LaYBi (I4/mmm)

The starting structure is a calculated one from the Alexandria database (agm002323579).

r2SCAN: meta-GGA DFT (our DFT code), gave the structure
HSE06: hybrid DFT (our DFT code), at the r2SCAN geometry
PBEsol: plane-wave DFT (our DFT code), relaxed for itself
HSEsol+SOC: hybrid DFT (our DFT code), at the r2SCAN geometry

Computing times, on virtual CPUs of a shared AMD EPYC server
Method | k-points | One run
r2SCAN (our DFT code) | 8×8×8 | 64 s on 1 CPU
r2SCAN (VASP) | 8×8×8 | not given
PBEsol (our DFT code) | 8×8×8 | 46 s on 1 CPU
r2SCAN+SOC (our DFT code) | 8×8×8 | 73 s on 2 CPUs
HSE06 (our DFT code) | 8×8×8 | 55 s on 12 CPUs
HSEsol+SOC (our DFT code) | 8×8×8 | 3.3 min on 16 CPUs
One run is the wall time to compute the 6-atom cell from scratch, at fixed geometry with those k-points, plus any analysis of its bands, orbitals and charges, which differs between methods.

HSE06 tends to make a metal's bands too wide and its moments too large, so a GGA is often nearer to measurement. HSEsol+SOC tends to make a metal's bands too wide and its moments too large, so a GGA is often nearer to measurement. HSEsol is HSE06's screened hybrid on PBEsol in place of PBE. The density of states is a broadened average over interpolated bands, and can be 20% or more from the value at the Fermi level itself.

Property | Method and value
Formation energy (eV/atom) | r2SCAN gives −0.822, PBEsol gives −0.735
Volume per atom (Å³) | r2SCAN gives 31.07, PBEsol gives 29.68
Bulk modulus (GPa) | PBEsol gives 57
Density of states at E_F (states/eV per atom) | r2SCAN gives 0.98, HSE06 gives 0.82, PBEsol gives 1.04, HSEsol+SOC gives 0.82
Shear modulus (GPa) | PBEsol gives 36
Debye temperature from elasticity (K) | PBEsol gives 224
Highest phonon at Γ (cm⁻¹) | PBEsol gives 139

It has no band gap in r2SCAN, and the states at the Fermi level are mainly Y d and La d. It has none in HSE06 or HSEsol+SOC either. The machine-learned potential SevenNet-0 disagrees on the shear modulus, giving 19 GPa.

At 0 K, PBEsol finds no imaginary vibration at the zone centre.

The crystal is tetragonal, I4/mmm (No. 139), with a = 4.547 Å, c = 18.036 Å. Its sites are Y 4e (0, 0, 0.1791); La 4c (0, 1/2, 0); Bi 4e (0, 0, 0.3540).